Relaxed structures: CaNiSi2

Films of CaNiSi2 with (11-20) faces were cut to different thicknesses. Each has the bulk's composition, and bare surfaces. Indices refer to the conventional cell of the ordered crystal (P63/mmc). The in-plane lattice was held at the bulk's, and all atoms relaxed.

The (11-20) surface of CaNiSi2 (P63/mmc), 3.8 Å film, relaxed in r2SCAN:
16
Lattice="10.6909 0 0 0 6.6804 0 0 0 14.9241" pbc="T T F"
Si 0.506 1.128 6.466
Si 4.839 1.128 6.466
Ca 8.018 1.077 6.533
Ni 0 3.34 6.533
Ni 5.345 3.34 6.533
Ca 2.673 5.604 6.533
Si 5.852 5.552 6.466
Si 10.185 5.552 6.466
Ni 0 0 8.391
Ni 5.345 0 8.391
Ca 2.673 2.263 8.391
Ca 8.018 4.417 8.391
Si 5.852 2.212 8.459
Si 10.185 2.212 8.459
Si 0.506 4.469 8.459
Si 4.839 4.469 8.459

The (11-20) surface of CaNiSi2 (P63/mmc), 3.8 Å film, relaxed in PBEsol:
16
Lattice="10.4955 0 0 0 6.6656 0 0 0 14.9241" pbc="T T F"
Si 0.509 1.127 6.448
Si 4.739 1.127 6.448
Si 5.757 5.538 6.448
Si 9.986 5.538 6.448
Ca 7.872 1.125 6.512
Ni 0 3.333 6.549
Ni 5.248 3.333 6.549
Ca 2.624 5.541 6.512
Ni 0 0 8.375
Ni 5.248 0 8.375
Ca 2.624 2.208 8.412
Ca 7.872 4.458 8.412
Si 5.757 2.206 8.476
Si 9.986 2.206 8.476
Si 0.509 4.46 8.476
Si 4.739 4.46 8.476

The (11-20) surface of CaNiSi2 (P63/mmc), 3.8 Å film, relaxed in r2SCAN+rVV10:
16
Lattice="10.6252 0 0 0 6.6697 0 0 0 14.9241" pbc="T T F"
Si 0.503 1.127 6.457
Si 4.809 1.127 6.457
Ca 7.969 1.111 6.501
Ni 0 3.335 6.542
Ni 5.313 3.335 6.542
Si 5.816 5.543 6.457
Si 10.122 5.543 6.457
Ca 2.656 5.558 6.501
Ni 0 0 8.383
Ni 5.313 0 8.383
Ca 2.656 2.223 8.423
Ca 7.969 4.446 8.423
Si 5.816 2.208 8.467
Si 10.122 2.208 8.467
Si 0.503 4.461 8.467
Si 4.809 4.461 8.467

The (11-20) surface of CaNiSi2 (P63/mmc), 5.8 Å film, relaxed in r2SCAN:
24
Lattice="10.6909 0 0 0 6.6804 0 0 0 16.8483" pbc="T T F"
Si 0.498 1.11 6.431
Si 4.847 1.11 6.431
Ca 8.018 1.143 6.413
Ca 2.673 5.538 6.413
Si 5.843 5.57 6.431
Si 10.193 5.57 6.431
Ni 0 3.34 6.592
Ni 5.345 3.34 6.592
Ni 0 0 8.424
Ni 5.345 0 8.424
Ca 2.673 2.185 8.424
Si 6.002 2.183 8.424
Si 10.034 2.183 8.424
Si 0.657 4.497 8.424
Si 4.689 4.497 8.424
Ca 8.018 4.495 8.424
Ni 0 3.34 10.256
Ni 5.345 3.34 10.256
Si 0.498 1.11 10.417
Si 4.847 1.11 10.417
Ca 8.018 1.143 10.435
Ca 2.673 5.538 10.435
Si 5.843 5.57 10.417
Si 10.193 5.57 10.417

The (11-20) surface of CaNiSi2 (P63/mmc), 5.8 Å film, relaxed in PBEsol:
24
Lattice="10.4955 0 0 0 6.6656 0 0 0 16.8483" pbc="T T F"
Si 0.5 1.112 6.423
Si 4.747 1.112 6.423
Ca 7.872 1.163 6.392
Ca 2.624 5.503 6.392
Si 5.748 5.554 6.423
Si 9.995 5.554 6.423
Ni 0 3.333 6.597
Ni 5.248 3.333 6.597
Ni 0 0 8.424
Ni 5.248 0 8.424
Ca 2.624 2.149 8.424
Si 5.909 2.183 8.424
Si 9.834 2.183 8.424
Si 0.662 4.483 8.424
Si 4.586 4.483 8.424
Ca 7.872 4.516 8.424
Ni 0 3.333 10.251
Ni 5.248 3.333 10.251
Si 0.5 1.112 10.426
Si 4.747 1.112 10.426
Si 5.748 5.554 10.426
Si 9.995 5.554 10.426
Ca 7.872 1.163 10.456
Ca 2.624 5.503 10.456

The (11-20) surface of CaNiSi2 (P63/mmc), 5.8 Å film, relaxed in r2SCAN+rVV10:
24
Lattice="10.6252 0 0 0 6.6697 0 0 0 16.8483" pbc="T T F"
Si 0.496 1.11 6.427
Si 4.816 1.11 6.427
Ca 7.969 1.161 6.392
Ca 2.656 5.509 6.392
Si 5.809 5.56 6.427
Si 10.129 5.56 6.427
Ni 0 3.335 6.593
Ni 5.313 3.335 6.593
Ni 0 0 8.424
Ni 5.313 0 8.424
Ca 2.656 2.165 8.424
Si 5.967 2.183 8.424
Si 9.971 2.183 8.424
Si 0.654 4.487 8.424
Si 4.659 4.487 8.424
Ca 7.969 4.505 8.424
Ni 0 3.335 10.255
Ni 5.313 3.335 10.255
Si 0.496 1.11 10.421
Si 4.816 1.11 10.421
Si 5.809 5.56 10.421
Si 10.129 5.56 10.421
Ca 7.969 1.161 10.457
Ca 2.656 5.509 10.457

The (11-20) surface of CaNiSi2 (P63/mmc), 7.7 Å film, relaxed in r2SCAN:
32
Lattice="10.6909 0 0 0 6.6804 0 0 0 18.7724" pbc="T T F"
Si 0.465 1.111 6.393
Si 4.88 1.111 6.393
Ca 8.018 1.146 6.404
Ca 2.673 5.534 6.404
Si 5.811 5.569 6.393
Si 10.226 5.569 6.393
Ni 0 3.34 6.583
Ni 5.345 3.34 6.583
Ca 2.673 2.169 8.313
Ca 8.018 4.512 8.313
Si 5.983 2.201 8.419
Si 10.053 2.201 8.419
Si 0.638 4.48 8.419
Si 4.708 4.48 8.419
Ni 0 0 8.452
Ni 5.345 0 8.452
Ni 0 3.34 10.32
Ni 5.345 3.34 10.32
Si 0.638 1.14 10.353
Si 4.708 1.14 10.353
Si 5.983 5.541 10.353
Si 10.053 5.541 10.353
Ca 8.018 1.172 10.459
Ca 2.673 5.509 10.459
Ni 0 0 12.189
Ni 5.345 0 12.189
Ca 2.673 2.194 12.368
Si 5.811 2.229 12.379
Si 10.226 2.229 12.379
Si 0.465 4.452 12.379
Si 4.88 4.452 12.379
Ca 8.018 4.487 12.368

The (11-20) surface of CaNiSi2 (P63/mmc), 7.7 Å film, relaxed in PBEsol:
32
Lattice="10.4955 0 0 0 6.6656 0 0 0 18.7724" pbc="T T F"
Si 0.485 1.109 6.397
Si 4.763 1.109 6.397
Ca 7.872 1.152 6.416
Ca 2.624 5.514 6.416
Si 5.733 5.556 6.397
Si 10.01 5.556 6.397
Ni 0 3.333 6.587
Ni 5.248 3.333 6.587
Ca 2.624 2.151 8.319
Ca 7.872 4.515 8.319
Si 5.898 2.196 8.42
Si 9.845 2.196 8.42
Si 0.651 4.469 8.42
Si 4.597 4.469 8.42
Ni 0 0 8.455
Ni 5.248 0 8.455
Ni 0 3.333 10.318
Ni 5.248 3.333 10.318
Si 0.651 1.137 10.352
Si 4.597 1.137 10.352
Si 5.898 5.529 10.352
Si 9.845 5.529 10.352
Ca 7.872 1.182 10.454
Ca 2.624 5.484 10.454
Ni 0 0 12.186
Ni 5.248 0 12.186
Ca 2.624 2.181 12.357
Si 5.733 2.223 12.376
Si 10.01 2.223 12.376
Si 0.485 4.442 12.376
Si 4.763 4.442 12.376
Ca 7.872 4.485 12.357

The (11-20) surface of CaNiSi2 (P63/mmc), 7.7 Å film, relaxed in r2SCAN+rVV10:
32
Lattice="10.6252 0 0 0 6.6697 0 0 0 18.7724" pbc="T T F"
Si 0.471 1.109 6.395
Si 4.842 1.109 6.395
Ca 7.969 1.156 6.397
Ca 2.656 5.513 6.397
Si 5.783 5.56 6.395
Si 10.154 5.56 6.395
Ni 0 3.335 6.586
Ni 5.313 3.335 6.586
Ca 2.656 2.16 8.317
Ca 7.969 4.51 8.317
Si 5.952 2.197 8.42
Si 9.986 2.197 8.42
Si 0.639 4.472 8.42
Si 4.673 4.472 8.42
Ni 0 0 8.454
Ni 5.313 0 8.454
Ni 0 3.335 10.319
Ni 5.313 3.335 10.319
Si 0.639 1.137 10.353
Si 4.673 1.137 10.353
Si 5.952 5.532 10.353
Si 9.986 5.532 10.353
Ca 7.969 1.175 10.455
Ca 2.656 5.494 10.455
Ni 0 0 12.187
Ni 5.313 0 12.187
Ca 2.656 2.179 12.376
Si 5.783 2.225 12.377
Si 10.154 2.225 12.377
Si 0.471 4.444 12.377
Si 4.842 4.444 12.377
Ca 7.969 4.491 12.376

The (11-20) surface of CaNiSi2 (P63/mmc), 9.6 Å film, relaxed in r2SCAN:
40
Lattice="10.6909 0 0 0 6.6804 0 0 0 20.6965" pbc="T T F"
Si 0.472 1.113 6.387
Si 4.874 1.113 6.387
Ca 8.018 1.15 6.385
Ca 2.673 5.531 6.385
Si 5.817 5.568 6.387
Si 10.219 5.568 6.387
Ni 0 3.34 6.574
Ni 5.345 3.34 6.574
Ca 2.673 2.182 8.322
Ca 8.018 4.498 8.322
Ni 0 0 8.441
Ni 5.345 0 8.441
Si 5.979 2.204 8.406
Si 10.057 2.204 8.406
Si 0.634 4.476 8.406
Si 4.712 4.476 8.406
Si 0.64 1.122 10.348
Si 4.705 1.122 10.348
Ca 8.018 1.149 10.348
Ni 0 3.34 10.348
Ni 5.345 3.34 10.348
Ca 2.673 5.532 10.348
Si 5.986 5.559 10.348
Si 10.051 5.559 10.348
Ni 0 0 12.256
Ni 5.345 0 12.256
Si 5.979 2.204 12.29
Si 10.057 2.204 12.29
Si 0.634 4.476 12.29
Si 4.712 4.476 12.29
Ca 2.673 2.182 12.375
Ca 8.018 4.498 12.375
Ni 0 3.34 14.123
Ni 5.345 3.34 14.123
Si 0.472 1.113 14.309
Si 4.874 1.113 14.309
Ca 8.018 1.15 14.312
Ca 2.673 5.531 14.312
Si 5.817 5.568 14.309
Si 10.219 5.568 14.309

The (11-20) surface of CaNiSi2 (P63/mmc), 9.6 Å film, relaxed in PBEsol:
40
Lattice="10.4955 0 0 0 6.6656 0 0 0 20.6965" pbc="T T F"
Si 0.497 1.109 6.394
Si 4.751 1.109 6.394
Ca 7.872 1.155 6.4
Ca 2.624 5.511 6.4
Si 5.744 5.556 6.394
Si 9.999 5.556 6.394
Ni 0 3.333 6.581
Ni 5.248 3.333 6.581
Ca 2.624 2.17 8.337
Ca 7.872 4.495 8.337
Ni 0 0 8.444
Ni 5.248 0 8.444
Si 5.894 2.201 8.41
Si 9.85 2.201 8.41
Si 0.646 4.465 8.41
Si 4.602 4.465 8.41
Si 0.657 1.115 10.348
Si 4.591 1.115 10.348
Ca 7.872 1.148 10.348
Ni 0 3.333 10.348
Ni 5.248 3.333 10.348
Ca 2.624 5.518 10.348
Si 5.904 5.551 10.348
Si 9.839 5.551 10.348
Ni 0 0 12.253
Ni 5.248 0 12.253
Si 5.894 2.201 12.286
Si 9.85 2.201 12.286
Si 0.646 4.465 12.286
Si 4.602 4.465 12.286
Ca 2.624 2.17 12.359
Ca 7.872 4.495 12.359
Ni 0 3.333 14.115
Ni 5.248 3.333 14.115
Si 0.497 1.109 14.302
Si 4.751 1.109 14.302
Ca 7.872 1.155 14.296
Ca 2.624 5.511 14.296
Si 5.744 5.556 14.302
Si 9.999 5.556 14.302

The (11-20) surface of CaNiSi2 (P63/mmc), 9.6 Å film, relaxed in r2SCAN+rVV10:
40
Lattice="10.6252 0 0 0 6.6697 0 0 0 20.6965" pbc="T T F"
Si 0.478 1.111 6.39
Si 4.834 1.111 6.39
Ca 7.969 1.16 6.38
Ca 2.656 5.51 6.38
Si 5.791 5.559 6.39
Si 10.147 5.559 6.39
Ni 0 3.335 6.578
Ni 5.313 3.335 6.578
Ca 2.656 2.175 8.329
Ca 7.969 4.495 8.329
Ni 0 0 8.443
Ni 5.313 0 8.443
Si 5.947 2.201 8.409
Si 9.991 2.201 8.409
Si 0.635 4.469 8.409
Si 4.678 4.469 8.409
Si 0.643 1.119 10.348
Si 4.67 1.119 10.348
Ca 7.969 1.147 10.348
Ni 0 3.335 10.348
Ni 5.313 3.335 10.348
Ca 2.656 5.522 10.348
Si 5.956 5.55 10.348
Si 9.982 5.55 10.348
Ni 0 0 12.253
Ni 5.313 0 12.253
Si 5.947 2.201 12.288
Si 9.991 2.201 12.288
Si 0.635 4.469 12.288
Si 4.678 4.469 12.288
Ca 2.656 2.175 12.368
Ca 7.969 4.495 12.368
Ni 0 3.335 14.119
Ni 5.313 3.335 14.119
Si 0.478 1.111 14.306
Si 4.834 1.111 14.306
Ca 7.969 1.16 14.317
Ca 2.656 5.51 14.317
Si 5.791 5.559 14.306
Si 10.147 5.559 14.306
